Relaxed structures: In2GaTe2Se

Films of In2GaTe2Se with (11-20) faces were cut to different thicknesses. Each has the bulk's composition, and bare surfaces. The in-plane lattice was held at the bulk's, and all atoms relaxed.

In2GaTe2Se (P3m1), relaxed in r2SCAN (VASP):
{"group": "P3m1", "cell": {"a": 4.253, "c": 10.401}, "sites": [["Ga", "1a", 0, 0, 0.3206], ["In", "1b", "1/3", "2/3", 0.0216], ["In", "1c", "2/3", "1/3", 0.6602], ["Se", "1c", "2/3", "1/3", 0.166], ["Te", "1a", 0, 0, 0.8397], ["Te", "1b", "1/3", "2/3", 0.4919]]}

In2GaTe2Se (P3m1), relaxed in PBEsol (VASP):
{"group": "P3m1", "cell": {"a": 4.2, "c": 10.263}, "sites": [["Ga", "1a", 0, 0, 0.3194], ["In", "1b", "1/3", "2/3", 0.0225], ["In", "1c", "2/3", "1/3", 0.6598], ["Se", "1c", "2/3", "1/3", 0.1723], ["Te", "1a", 0, 0, 0.8394], ["Te", "1b", "1/3", "2/3", 0.4866]]}

The (11-20) surface of In2GaTe2Se (P3m1), 4.2 Å film, relaxed in r2SCAN (VASP):
12
Lattice="10.4008 0 0 0 7.3651 0 0 0 15.1002" pbc="T T F"
Te 1.803 6.975 6.135
Te 5.358 3.729 6.185
In 0.001 3.804 6.441
Se 8.371 0.237 6.518
In 3.445 1.658 7.291
Ga 7.025 5.693 7.472
Ga 7.025 2.011 7.628
In 3.445 5.34 7.809
Se 8.371 3.919 8.582
In 0.001 0.121 8.659
Te 5.358 0.046 8.915
Te 1.803 3.292 8.965

The (11-20) surface of In2GaTe2Se (P3m1), 4.2 Å film, relaxed in PBEsol (VASP):
12
Lattice="10.2632 0 0 0 7.275 0 0 0 15.1002" pbc="T T F"
Te 1.751 6.739 6.136
Te 5.316 3.72 6.164
Se 8.251 0.293 6.465
In 0.008 3.833 6.502
In 3.406 1.571 7.196
Ga 6.926 5.67 7.465
Ga 6.926 2.032 7.635
In 3.406 5.209 7.904
In 0.008 0.196 8.598
Se 8.251 3.93 8.635
Te 5.316 0.082 8.936
Te 1.751 3.101 8.964

The (11-20) surface of In2GaTe2Se (P3m1), 6.3 Å film, relaxed in r2SCAN (VASP):
18
Lattice="10.4008 0 0 0 7.3651 0 0 0 17.2004" pbc="T T F"
In 9.774 3.839 6.137
Ga 7.412 6.155 6.415
Te 1.835 6.448 6.43
Te 5.281 3.328 6.52
Se 8.578 1.235 6.782
In 3.475 1.259 6.939
In 10.308 0.005 8.6
Ga 6.965 2.005 8.6
Te 1.5 2.723 8.6
In 3.52 4.836 8.6
Se 8.765 5.103 8.6
Te 5.439 7.085 8.6
In 3.475 1.259 10.261
Se 8.578 1.235 10.418
Te 5.281 3.328 10.68
Ga 7.412 6.155 10.785
Te 1.835 6.448 10.77
In 9.774 3.839 11.064

The (11-20) surface of In2GaTe2Se (P3m1), 8.4 Å film, relaxed in r2SCAN (VASP):
24
Lattice="10.4008 0 0 0 7.3651 0 0 0 19.3006" pbc="T T F"
In 3.46 1.366 6.228
Te 5.756 4.227 6.18
Te 1.685 6.061 6.18
Se 8.382 0.56 6.445
In 9.944 3.703 6.505
Ga 7.084 6.131 7.428
Ga 7.017 2.234 8.092
In 3.584 4.959 8.053
In 0.01 7.239 8.2
Te 1.607 2.467 8.59
Te 5.087 0.104 8.66
Se 8.787 5.139 8.884
Se 8.787 1.457 10.416
Te 5.087 3.787 10.64
Te 1.607 6.149 10.711
In 0.01 3.557 11.101
In 3.584 1.277 11.248
Ga 7.017 5.916 11.209
Ga 7.084 2.448 11.872
In 9.944 0.021 12.795
Se 8.382 4.242 12.856
Te 5.756 0.545 13.121
Te 1.685 2.378 13.121
In 3.46 5.048 13.073

The (11-20) surface of In2GaTe2Se (P3m1), 8.4 Å film, relaxed in PBEsol (VASP):
24
Lattice="10.2632 0 0 0 7.275 0 0 0 19.3006" pbc="T T F"
Te 5.627 4.102 6.218
Te 1.649 6.012 6.156
In 3.482 1.364 6.364
Se 8.27 0.617 6.467
In 9.836 3.615 6.563
Ga 6.976 6.045 7.406
In 3.469 4.915 8.095
Ga 6.955 2.295 8.171
In 10.252 7.134 8.207
Te 1.628 2.442 8.636
Te 5.079 0.123 8.73
Se 8.62 4.987 8.902
Se 8.62 1.35 10.398
Te 5.079 3.76 10.57
Te 1.628 6.079 10.664
In 10.252 3.496 11.093
Ga 6.955 5.932 11.13
In 3.469 1.277 11.206
Ga 6.976 2.408 11.894
In 9.836 7.252 12.738
Se 8.27 4.254 12.834
In 3.482 5.001 12.937
Te 5.627 0.465 13.082
Te 1.649 2.375 13.144
